Relaxed structures: WMoS2Se2

In WMoS2Se2, one Mo atom in 4 was replaced by Fe, Sb or Bi. All runs used one cell of 24 atoms, in which the atoms and the lattice relaxed.

Fe substituting for Mo in WMoS2Se2 (P-6m2), 1 in 4, spin-polarized, relaxed in PBE+D3(BJ) (VASP):
{"group": "P-6m2", "cell": {"a": 6.435, "c": 12.327}, "sites": [["Fe", "1b", 0, 0, 0.5], ["Mo", "3k", 0.0017, 0.5009, 0.5], ["S", "2h", "1/3", "2/3", 0.3745], ["S", "6n", 0.3251, 0.1625, 0.3792], ["Se", "2g", 0, 0, 0.1387], ["Se", "6n", 0.5001, 0.0002, 0.1389], ["W", "1c", "1/3", "2/3", 0], ["W", "3j", 0.3333, 0.1667, 0]]}

Sb substituting for Mo in WMoS2Se2 (P-6m2), 1 in 4, spin-polarized, relaxed in PBE+D3(BJ) (VASP):
{"group": "P-6m2", "cell": {"a": 6.601, "c": 12.235}, "sites": [["Mo", "3k", 0.5027, 0.0053, 0.5], ["S", "2h", "1/3", "2/3", 0.378], ["S", "6n", 0.3543, 0.1771, 0.3727], ["Sb", "1b", 0, 0, 0.5], ["Se", "2g", 0, 0, 0.1374], ["Se", "6n", 0.0001, 0.5, 0.1371], ["W", "1c", "1/3", "2/3", 0], ["W", "3j", 0.333, 0.1665, 0]]}
